Relaxed structures: LuPO4

The crystal structure of LuPO4 was changed from P6222 to P6422, I41/amd or P21/c. The composition was held, and the atoms and the lattice relaxed within each structure's symmetry.

LuPO4 (P6422), relaxed in PBEsol (VASP):
{"group": "P6_422", "cell": {"a": 6.763, "c": 6.191}, "sites": [["Lu", "3d", 0, 0.5, "5/6"], ["O", "12k", 0.1419, 0.4415, 0.1787], ["P", "3c", 0, 0.5, "1/3"]]}

LuPO4 (P21/c), relaxed in PBEsol (VASP):
{"group": "P2_1/c", "cell": {"a": 6.249, "b": 6.689, "c": 7.789, "beta": 126.49}, "sites": [["Lu", "4e", 0.1914, 0.1488, 0.2791], ["O", "4e", 0.1226, 0.6566, 0.6102], ["O", "4e", 0.173, 0.5004, 0.2451], ["O", "4e", 0.3502, 0.5969, 0.0279], ["O", "4e", 0.399, 0.2073, 0.1119], ["P", "4e", 0.3115, 0.6598, 0.1988]]}
